Relaxed structures: Ta2W3MoN6

A uniaxial stress strained Ta2W3MoN6 along [010]. Positive strain is tensile. Indices refer to the conventional cell of the ordered crystal (Amm2). The atoms and the rest of the lattice relaxed, so that the only stress is the imposed one.

Ta2W3MoN6 (Amm2), relaxed in TPSS (VASP):
{"group": "Amm2", "cell": {"a": 5.794, "b": 2.894, "c": 15.054}, "sites": [["Mo", "2b", 0.5, 0, 0.6681], ["N", "4c", 0.246, 0, 0.2222], ["N", "4c", 0.2512, 0, 0.8889], ["N", "4c", 0.2513, 0, 0.5551], ["Ta", "2a", 0, 0, 0.0011], ["Ta", "2a", 0, 0, 0.3318], ["W", "2a", 0, 0, 0.6676], ["W", "2b", 0.5, 0, 0], ["W", "2b", 0.5, 0, 0.3322]]}

Ta2W3MoN6 (Amm2), +1.5% uniaxial strain along [010], relaxed in PBE (VASP):
{"group": "Amm2", "cell": {"a": 5.756, "b": 2.944, "c": 15.044}, "sites": [["Mo", "2b", 0.5, 0, 0.3321], ["N", "4c", 0.2462, 0, 0.7779], ["N", "4c", 0.2515, 0, 0.445], ["N", "4c", 0.2523, 0, 0.1113], ["Ta", "2a", 0, 0, 0.6679], ["Ta", "2a", 0, 0, 0.9987], ["W", "2a", 0, 0, 0.332], ["W", "2b", 0.5, 0, 0.6678], ["W", "2b", 0.5, 0, 0]]}

Ta2W3MoN6 (Amm2), +3% uniaxial strain along [010], relaxed in PBE (VASP):
{"group": "Amm2", "cell": {"a": 5.738, "b": 2.988, "c": 14.995}, "sites": [["Mo", "2b", 0.5, 0, 0.3322], ["N", "4c", 0.2465, 0, 0.778], ["N", "4c", 0.2512, 0, 0.445], ["N", "4c", 0.2522, 0, 0.1113], ["Ta", "2a", 0, 0, 0.6678], ["Ta", "2a", 0, 0, 0.9984], ["W", "2a", 0, 0, 0.3318], ["W", "2b", 0.5, 0, 0.0001], ["W", "2b", 0.5, 0, 0.6678]]}

Ta2W3MoN6 (Amm2), +4.5% uniaxial strain along [010], relaxed in PBE (VASP):
{"group": "Amm2", "cell": {"a": 5.721, "b": 3.031, "c": 14.945}, "sites": [["Mo", "2b", 0.5, 0, 0.3322], ["N", "4c", 0.2468, 0, 0.7781], ["N", "4c", 0.2509, 0, 0.445], ["N", "4c", 0.2521, 0, 0.1114], ["Ta", "2a", 0, 0, 0.6676], ["Ta", "2a", 0, 0, 0.9981], ["W", "2a", 0, 0, 0.3317], ["W", "2b", 0.5, 0, 0.0001], ["W", "2b", 0.5, 0, 0.6678]]}

Ta2W3MoN6 (Amm2), +4.5% uniaxial strain along [010], relaxed in TPSS (VASP):
{"group": "Amm2", "cell": {"a": 5.736, "b": 3.024, "c": 14.912}, "sites": [["Mo", "2b", 0.5, 0, 0.6681], ["N", "4c", 0.247, 0, 0.2218], ["N", "4c", 0.2506, 0, 0.5549], ["N", "4c", 0.2509, 0, 0.8885], ["Ta", "2a", 0, 0, 0.0019], ["Ta", "2a", 0, 0, 0.3324], ["W", "2a", 0, 0, 0.6682], ["W", "2b", 0.5, 0, 0], ["W", "2b", 0.5, 0, 0.3324]]}

Ta2W3MoN6 (Amm2), +4.5% uniaxial strain along [010], other dimensions held, relaxed in PBE (VASP):
{"group": "Amm2", "cell": {"a": 5.776, "b": 3.031, "c": 15.093}, "sites": [["Mo", "2b", 0.5, 0, 0.3323], ["N", "4c", 0.2461, 0, 0.7778], ["N", "4c", 0.2507, 0, 0.445], ["N", "4c", 0.2522, 0, 0.1113], ["Ta", "2a", 0, 0, 0.6678], ["Ta", "2a", 0, 0, 0.9983], ["W", "2a", 0, 0, 0.3316], ["W", "2b", 0.5, 0, 0.0003], ["W", "2b", 0.5, 0, 0.6679]]}
